Relaxed structures from a DFT study of Zr on C's site in C (Fd-3m); neutral

They can include metastable forms, forms that only their symmetry keeps from distorting, and reference structures, such as a clean host or a free molecule. Many lattices were held, and may come from another functional.

A supercell with the defect (63 C and 1 Zr atoms), relaxed in r2SCAN:
64
Lattice="0 0 7.1222 0 -7.1222 0 7.1222 0 0" pbc="T T T"
Zr 0.182 -6.414 0.182
C 2.299 -4.846 0.428
C 3.996 -3.106 0.449
C 5.736 -1.409 0.428
C 2.226 -1.336 0.447
C 4.004 -6.684 0.451
C 5.736 -4.845 0.513
C 0.452 -3.113 0.451
C 3.123 -5.781 1.338
C 1.335 -4.001 1.335
C 3.115 -2.225 1.324
C 6.671 -2.233 1.338
C 4.891 -0.445 1.335
C 4.862 -3.972 1.352
C 1.4 -0.51 1.4
C 6.473 -5.582 1.643
C 2.226 -6.68 2.225
C 3.995 -4.893 2.24
C 2.222 -3.108 2.222
C 5.783 -3.105 2.24
C 0.448 -1.336 2.225
C 3.999 -1.332 2.222
C 5.736 -6.661 2.299
C 0.429 -4.846 2.299
C 1.338 -5.781 3.123
C 3.113 -4.001 3.113
C 1.325 -2.225 3.115
C 4.892 -2.223 3.113
C 3.115 -0.434 3.115
C 6.671 -0.448 3.123
C 4.861 -5.798 3.159
C 6.688 -3.97 3.159
C 0.452 -6.684 4.003
C 3.996 -6.682 3.996
C 2.24 -4.893 3.995
C 5.787 -4.897 4.028
C 0.45 -3.106 3.996
C 4.007 -3.117 4.007
C 2.222 -1.332 3.998
C 5.783 -1.35 3.995
C 3.159 -5.798 4.86
C 6.695 -5.804 4.89
C 1.352 -3.972 4.861
C 4.905 -4.015 4.905
C 6.688 -2.269 4.86
C 3.113 -2.223 4.891
C 4.862 -0.462 4.861
C 1.335 -0.445 4.891
C 2.299 -6.661 5.736
C 5.736 -6.746 5.735
C 0.514 -4.845 5.735
C 0.429 -1.409 5.736
C 4.028 -4.897 5.787
C 2.24 -3.105 5.783
C 5.787 -3.138 5.787
C 3.995 -1.35 5.783
C 1.644 -5.582 6.472
C 6.473 -0.754 6.472
C 4.89 -5.804 6.694
C 3.159 -3.97 6.687
C 6.695 -4 6.694
C 4.861 -2.269 6.687
C 1.338 -2.233 6.67
C 3.123 -0.448 6.67

A supercell with the defect (215 C and 1 Zr atoms), relaxed in r2SCAN:
216
Lattice="0 0 10.6834 0 -10.6834 0 10.6834 0 0" pbc="T T T"
Zr 0.191 -9.982 0.186
C 4.015 -10.234 0.442
C 5.791 -8.455 0.448
C 2.311 -8.395 0.425
C 4.039 -6.646 0.444
C 2.231 -4.891 0.445
C 5.784 -4.892 0.445
C 9.347 -4.899 0.448
C 0.443 -3.124 0.442
C 4.012 -3.12 0.443
C 7.538 -3.147 0.444
C 9.287 -1.42 0.425
C 2.232 -1.34 0.444
C 5.783 -1.339 0.445
C 7.557 -10.247 0.455
C 9.294 -8.402 0.518
C 0.456 -6.665 0.455
C 7.55 -6.659 0.455
C 3.133 -9.337 1.333
C 6.67 -9.346 1.345
C 1.339 -7.555 1.339
C 4.905 -7.557 1.339
C 3.123 -5.777 1.336
C 6.667 -5.775 1.34
C 10.237 -5.778 1.345
C 1.336 -4.005 1.335
C 4.896 -4.004 1.334
C 8.449 -4.013 1.339
C 3.125 -2.233 1.324
C 6.668 -2.232 1.336
C 10.229 -2.242 1.333
C 4.897 -0.444 1.335
C 8.446 -0.447 1.339
C 8.417 -7.525 1.361
C 1.407 -0.515 1.41
C 10.032 -9.14 1.652
C 2.233 -10.236 2.233
C 5.783 -10.238 2.23
C 4.014 -8.452 2.228
C 7.544 -8.45 2.25
C 2.23 -6.67 2.229
C 5.785 -6.67 2.232
C 9.342 -6.652 2.25
C 0.446 -4.891 2.23
C 4.006 -4.889 2.227
C 7.561 -4.893 2.232
C 2.224 -3.113 2.223
C 5.781 -3.114 2.227
C 9.344 -3.122 2.228
C 0.445 -1.341 2.233
C 4.005 -1.332 2.223
C 7.562 -1.338 2.229
C 9.286 -10.217 2.312
C 0.425 -8.394 2.312
C 1.334 -9.336 3.134
C 4.898 -9.344 3.121
C 3.118 -7.563 3.118
C 6.667 -7.559 3.128
C 1.337 -5.777 3.123
C 4.894 -5.781 3.118
C 8.451 -5.775 3.128
C 3.115 -4 3.114
C 6.673 -4.003 3.118
C 10.235 -4.006 3.121
C 1.325 -2.234 3.126
C 4.892 -2.223 3.114
C 8.455 -2.226 3.118
C 3.126 -0.433 3.126
C 6.668 -0.445 3.123
C 10.228 -0.442 3.134
C 8.402 -9.349 3.179
C 10.241 -7.51 3.179
C 0.443 -10.235 4.015
C 4.012 -10.236 4.011
C 7.537 -10.236 4.038
C 2.229 -8.452 4.013
C 5.783 -8.453 4.014
C 9.336 -8.444 4.039
C 4.007 -6.672 4.006
C 7.564 -6.673 4.016
C 0.444 -6.645 4.038
C 2.228 -4.889 4.005
C 5.785 -4.893 4.008
C 9.345 -4.891 4.014
C 0.445 -3.12 4.011
C 4.004 -3.112 4.003
C 7.564 -3.116 4.006
C 2.224 -1.332 4.004
C 5.781 -1.337 4.005
C 9.344 -1.337 4.013
C 3.122 -9.344 4.898
C 6.665 -9.348 4.912
C 10.236 -9.344 4.907
C 1.339 -7.557 4.905
C 4.898 -7.563 4.897
C 8.453 -7.561 4.914
C 3.119 -5.781 4.894
C 6.676 -5.784 4.9
C 10.24 -5.773 4.912
C 1.335 -4.005 4.896
C 4.895 -4.003 4.894
C 8.454 -4.006 4.897
C 3.115 -2.223 4.891
C 6.673 -2.227 4.894
C 10.235 -2.23 4.898
C 1.336 -0.444 4.896
C 4.897 -0.443 4.896
C 8.449 -0.447 4.905
C 2.231 -10.238 5.782
C 5.784 -10.238 5.783
C 9.346 -10.241 5.79
C 0.449 -8.455 5.79
C 4.015 -8.453 5.782
C 7.565 -8.456 5.796
C 2.233 -6.67 5.784
C 5.79 -6.675 5.789
C 9.348 -6.674 5.796
C 0.446 -4.893 5.783
C 4.009 -4.893 5.784
C 7.567 -4.898 5.789
C 2.228 -3.114 5.78
C 5.785 -3.117 5.784
C 9.345 -3.123 5.782
C 0.446 -1.339 5.782
C 4.006 -1.337 5.78
C 7.561 -1.341 5.784
C 8.457 -9.353 6.68
C 1.346 -9.345 6.669
C 4.913 -9.348 6.664
C 3.129 -7.559 6.666
C 6.682 -7.567 6.681
C 10.244 -7.565 6.68
C 1.341 -5.775 6.666
C 4.901 -5.784 6.675
C 8.459 -5.79 6.681
C 3.118 -4.003 6.672
C 6.676 -4.009 6.675
C 10.24 -4.021 6.664
C 1.337 -2.232 6.668
C 4.894 -2.227 6.672
C 8.451 -2.237 6.666
C 10.237 -0.454 6.669
C 3.124 -0.445 6.668
C 6.667 -0.449 6.666
C 4.039 -10.236 7.536
C 7.55 -10.248 7.549
C 2.251 -8.45 7.542
C 0.457 -6.658 7.549
C 0.445 -3.148 7.536
C 9.342 -1.359 7.542
C 0.456 -10.247 7.555
C 5.797 -8.456 7.564
C 9.354 -8.463 7.573
C 4.017 -6.673 7.563
C 7.573 -6.681 7.572
C 2.233 -4.893 7.56
C 5.79 -4.898 7.566
C 9.348 -4.905 7.564
C 4.007 -3.116 7.563
C 7.564 -3.125 7.563
C 2.23 -1.339 7.56
C 5.785 -1.341 7.56
C 10.259 -9.367 8.443
C 3.18 -9.35 8.401
C 1.361 -7.524 8.415
C 1.339 -4.013 8.448
C 10.241 -2.288 8.401
C 8.416 -0.469 8.415
C 1.339 -0.448 8.445
C 4.905 -0.447 8.448
C 6.68 -9.353 8.456
C 4.914 -7.561 8.452
C 8.467 -7.575 8.466
C 3.129 -5.775 8.451
C 6.682 -5.79 8.458
C 10.244 -5.789 8.456
C 4.898 -4.006 8.454
C 8.453 -4.022 8.452
C 3.118 -2.226 8.454
C 6.667 -2.237 8.451
C 9.293 -10.309 9.292
C 2.313 -10.217 9.284
C 5.791 -10.241 9.346
C 0.518 -8.402 9.292
C 4.039 -8.445 9.335
C 2.251 -6.652 9.341
C 5.797 -6.674 9.347
C 0.449 -4.899 9.346
C 4.015 -4.891 9.344
C 7.566 -4.905 9.347
C 2.229 -3.122 9.343
C 5.783 -3.123 9.344
C 9.336 -3.148 9.335
C 0.426 -1.421 9.284
C 7.544 -1.359 9.341
C 4.014 -1.337 9.343
C 7.574 -8.463 9.354
C 9.355 -6.682 9.354
C 1.653 -9.137 10.027
C 10.029 -0.761 10.027
C 4.908 -9.344 10.235
C 6.68 -7.565 10.244
C 3.179 -7.51 10.24
C 1.346 -5.778 10.237
C 4.912 -5.773 10.239
C 8.457 -5.789 10.244
C 3.121 -4.006 10.235
C 6.665 -4.021 10.239
C 10.236 -4.016 10.235
C 8.402 -2.287 10.24
C 1.333 -2.242 10.228
C 4.898 -2.23 10.235
C 6.67 -0.454 10.237
C 3.134 -0.442 10.228
C 8.444 -9.367 10.258
C 10.259 -7.552 10.258

A supercell with the defect (63 C and 1 Zr atoms), relaxed in HSE06 with r2SCAN's correction to the forces for the k-mesh:
64
Lattice="0 0 7.0868 0 -7.0868 0 7.0868 0 0" pbc="T T T"
Zr 0.176 -6.372 0.171
C 3.987 -6.649 0.449
C 2.292 -4.818 0.429
C 0.453 -3.096 0.449
C 3.979 -3.088 0.447
C 5.709 -1.401 0.429
C 2.218 -1.327 0.443
C 5.71 -4.819 0.508
C 3.11 -5.748 1.333
C 1.331 -3.978 1.33
C 4.839 -3.948 1.347
C 3.101 -2.21 1.319
C 6.639 -2.219 1.333
C 4.869 -0.44 1.33
C 1.392 -0.501 1.39
C 6.441 -5.55 1.638
C 2.218 -6.643 2.214
C 3.98 -4.867 2.228
C 2.215 -3.091 2.211
C 5.758 -3.089 2.228
C 0.448 -1.327 2.214
C 3.982 -1.324 2.211
C 5.71 -6.629 2.287
C 0.433 -4.819 2.287
C 4.838 -5.765 3.144
C 1.334 -5.748 3.108
C 3.099 -3.978 3.098
C 6.656 -3.947 3.144
C 1.32 -2.209 3.099
C 4.869 -2.209 3.098
C 3.1 -0.429 3.1
C 6.639 -0.443 3.108
C 0.453 -6.649 3.982
C 3.979 -6.647 3.975
C 2.233 -4.867 3.976
C 5.762 -4.871 4.006
C 0.451 -3.088 3.975
C 3.991 -3.1 3.986
C 2.215 -1.324 3.977
C 5.758 -1.342 3.976
C 3.145 -5.765 4.837
C 1.348 -3.948 4.838
C 6.656 -2.254 4.837
C 4.839 -0.457 4.838
C 6.663 -5.772 4.867
C 4.882 -3.991 4.881
C 3.1 -2.209 4.867
C 1.331 -0.44 4.868
C 5.709 -6.709 5.705
C 2.292 -6.629 5.705
C 0.513 -4.818 5.705
C 0.433 -1.401 5.705
C 4.011 -4.871 5.758
C 2.233 -3.089 5.754
C 5.762 -3.12 5.758
C 3.98 -1.342 5.754
C 1.639 -5.55 6.44
C 6.441 -0.748 6.44
C 1.334 -2.218 6.638
C 3.109 -0.443 6.638
C 4.868 -5.772 6.662
C 6.663 -3.977 6.662
C 3.145 -3.947 6.654
C 4.838 -2.254 6.654

A supercell with the defect (63 C and 1 Zr atoms), relaxed in PBEsol with r2SCAN's correction to the forces for the k-mesh:
64
Lattice="0 0 7.1099 0 -7.1099 0 7.1099 0 0" pbc="T T T"
Zr 0.172 -6.388 0.167
C 2.298 -4.835 0.432
C 3.992 -3.098 0.449
C 5.729 -1.404 0.432
C 2.224 -1.33 0.444
C 4 -6.671 0.45
C 5.729 -4.835 0.51
C 0.455 -3.106 0.45
C 3.12 -5.767 1.338
C 1.335 -3.991 1.334
C 3.11 -2.216 1.324
C 6.661 -2.226 1.338
C 4.885 -0.441 1.334
C 4.855 -3.961 1.353
C 1.394 -0.5 1.392
C 6.46 -5.567 1.646
C 2.224 -6.664 2.219
C 3.993 -4.883 2.236
C 2.222 -3.1 2.218
C 5.777 -3.099 2.236
C 0.448 -1.33 2.219
C 3.994 -1.328 2.218
C 5.729 -6.652 2.294
C 0.436 -4.835 2.294
C 1.339 -5.767 3.119
C 3.11 -3.99 3.109
C 1.325 -2.216 3.109
C 4.884 -2.216 3.109
C 3.11 -0.431 3.109
C 6.661 -0.445 3.119
C 4.854 -5.783 3.155
C 6.677 -3.96 3.155
C 0.455 -6.671 3.996
C 3.992 -6.669 3.988
C 2.241 -4.883 3.988
C 5.781 -4.887 4.02
C 0.453 -3.098 3.988
C 4.004 -3.11 3.999
C 2.222 -1.328 3.99
C 5.777 -1.347 3.988
C 3.155 -5.784 4.853
C 6.685 -5.791 4.883
C 1.353 -3.961 4.854
C 4.898 -4.004 4.897
C 6.677 -2.262 4.853
C 3.11 -2.216 4.883
C 4.855 -0.46 4.854
C 1.335 -0.441 4.885
C 2.299 -6.652 5.725
C 5.728 -6.731 5.724
C 0.515 -4.835 5.724
C 0.436 -1.405 5.725
C 4.024 -4.887 5.776
C 2.241 -3.099 5.773
C 5.781 -3.13 5.776
C 3.993 -1.347 5.773
C 1.648 -5.566 6.459
C 6.46 -0.754 6.459
C 4.884 -5.791 6.684
C 3.156 -3.961 6.676
C 6.685 -3.99 6.684
C 4.854 -2.262 6.676
C 1.339 -2.226 6.66
C 3.12 -0.445 6.66
